Crystal record: C14H4Se12 (P21)

This crystal was modelled from C14H4S12 (P21) by replacing S by Se.

Method
The geometry is from HSE06+D3 (VASP, 520 eV cutoff) under symmetry constraints. Values from r2SCAN+D3(BJ) (our DFT code) follow a separate relaxation.

Computing times, on virtual CPUs of a shared AMD EPYC server
Method | k-points | One run
HSE06+D3 (VASP) | 3×1×2 | not given
r2SCAN+D3(BJ) (our DFT code) | 4×1×3 | 88 s on 6 CPUs
r2SCAN+D4 (VASP) | 4×1×3 | not given
mTASK (VASP) | 4×1×3 | not given
DD-r2SCANH (VASP) | 2×1×2 | not given
One run is the wall time to compute the 60-atom cell from scratch, at fixed geometry with those k-points, plus any analysis of its bands, orbitals and charges, which differs between methods. One run of DD-r2SCANH (VASP) leaves out the run for its permittivity. Semilocal runs correct the energies, forces and stresses of HSE06+D3 (VASP) for a coarse k-mesh, and a single run's time leaves them out.

The formation energy's elemental references include diamond-cubic C. HSE06+D3 (VASP): In tests on layered crystals, this functional mostly had a layer's own lattice within 1%, but put the layers 2 to 3% too far apart. The HSE06+D3 k-mesh is coarse, which can put its gap about 0.05 eV off.

Structure
The crystal is monoclinic (P21). Its primitive cell in extended XYZ format, in Å:
60
Lattice="6.7086 0 0.0086 0 18.5428 0 -3.1718 0 9.132" pbc="T T T"
H 4.92 0.714 1.75
H -1.383 9.985 7.391
H 0.52 0.982 2.594
H 3.017 10.253 6.547
H 4.194 6.953 1.825
H -0.657 16.224 7.316
H -0.195 7.258 2.619
H 3.732 16.529 6.521
C 5.789 0.463 1.151
C -2.252 9.735 7.99
C 0.314 0.617 1.593
C 3.223 9.889 7.548
C 3.508 0.919 7.631
C 0.029 10.19 1.51
C -1.954 1.075 8.066
C 5.49 10.346 1.074
C 4.68 2.525 5.748
C -1.143 11.796 3.393
C 5.009 3.126 4.599
C -1.472 12.397 4.542
C 5.147 3.897 1.987
C -1.61 13.168 7.153
C -0.328 4.096 2.441
C 3.864 13.367 6.7
C 3.343 4.884 8.976
C 0.194 14.156 0.165
C 3.66 5.491 7.825
C -0.123 14.762 1.315
C 3.544 6.926 5.49
C -0.007 16.198 3.651
C -1.91 7.084 5.901
C 5.447 16.355 3.239
C 4.414 7.341 2.814
C -0.877 16.612 6.326
C -1.054 7.507 3.233
C 4.591 16.778 5.908
Se 2.231 18.393 8.529
Se 1.306 9.121 0.612
Se 1.85 0.276 0.531
Se 1.686 9.548 8.61
Se 2.926 1.914 6.135
Se 0.611 11.185 3.006
Se -0.809 2.28 7.172
Se 4.346 11.551 1.969
Se 3.775 3.368 3.172
Se -0.239 12.639 5.969
Se 0.017 3.88 4.281
Se 3.52 13.151 4.859
Se 4.8 4.123 0.149
Se -1.263 13.394 8.991
Se 1.043 4.627 1.256
Se 2.494 13.899 7.885
Se 2.416 5.725 6.411
Se 1.121 14.996 2.73
Se -1.302 6.093 7.39
Se 4.838 15.365 1.75
Se 2.891 7.699 3.89
Se 0.645 16.97 5.251
Se -0.643 8.141 4.976
Se 4.18 17.412 4.165

Properties
Band gap (eV): HSE06+D3 gives 1.96, r2SCAN+D3(BJ) gives 1.17
Formation energy (eV/atom): r2SCAN+D3(BJ) gives 0.457
Volume per atom (Å³): HSE06+D3 gives 18.94, r2SCAN+D3(BJ) gives 17.88

In HSE06+D3 the valence edge is mainly Se p and C p. The hybrid DD-r2SCANH in the program VASP disagrees on the band gap, giving 2.57 eV.

Stability
At 0 K, rVV10 in our DFT code finds a vibration that is very soft or unstable. In r2SCAN+D3(BJ) it is unstable against its elements.